LiO2Cl (Cmcm)

LiO2Cl was built from KO2Cl (Cmcm) by replacing K by Li.

VASP relaxed the cell in PBEsol, with PBE PAW potentials (Li_sv, O, Cl), a 520 eV cutoff, Gaussian smearing of 0.02 eV. A copy was also relaxed with the hybrid HSE06 (VASP) and the machine-learned potential SevenNet-0.

Computing times, on virtual CPUs of a shared AMD EPYC server
Method | k-points | One run
PBEsol (VASP) | 7×7×4 | 92 s on 1 CPU
r2SCAN (VASP) | 7×7×4 | 3.6 min on 1 CPU
B1WC (VASP) | 4×4×3 | 84 s on 12 CPUs
HSE06 (VASP) | 4×4×3 | 2.3 min on 16 CPUs
SevenNet-0 | n/a | under 1 s on 1 CPU
One run is the wall time to compute the 8-atom cell from scratch, at fixed geometry with those k-points, plus any analysis of its bands, orbitals and charges, which differs between methods. Semilocal runs correct the energies, forces and stresses of HSE06 (VASP) for a coarse k-mesh, and a single run's time leaves them out.

An atom moved by 1.1 Å as the cell relaxed, so its bonds may not be those that it was built with. The cell's proportions changed by 34% as it relaxed. The HSE06 k-mesh is coarse, which can put its gap about 0.05 eV off.

The crystal is orthorhombic (Cmcm). Its primitive cell in POSCAR format:
LiO2Cl
1.0
2.5886 -3.5207 0
2.5886 3.5207 0
0 0 6.0785
O Cl Li
4 2 2
Direct
0.7735 0.7271 0.75
0.2265 0.2729 0.25
0.7271 0.7735 0.25
0.2729 0.2265 0.75
0.3964 0.6036 0.75
0.6036 0.3964 0.25
0 0 0.5
0 0 0

Li has 4 O at 2.00 Å.

Band gap (eV): PBEsol gives 2.50, HSE06 gives 4.86
Formation energy (eV/atom): PBEsol gives −0.789, HSE06 gives −0.714, SevenNet-0 gives −0.716
Volume per atom (Å³): PBEsol gives 13.85, HSE06 gives 14.86, SevenNet-0 gives 16.23
Mean static permittivity: PBEsol gives 5.2
Bulk modulus (GPa): PBEsol gives 27
Harmonic-mean electron mass (m_e): PBEsol gives 1.633

In PBEsol the gap is indirect; the valence edge is mainly O p and Cl p; the conduction edge is mainly O p and Cl p. Local-orbital LDA in the program SIESTA disagrees on the formation energy, giving −1.126 eV/atom.

At 0 K, PBEsol finds no imaginary vibration at the zone centre, though SevenNet-0 finds it unstable, with imaginary vibration at the zone centre (down to 59i cm⁻¹).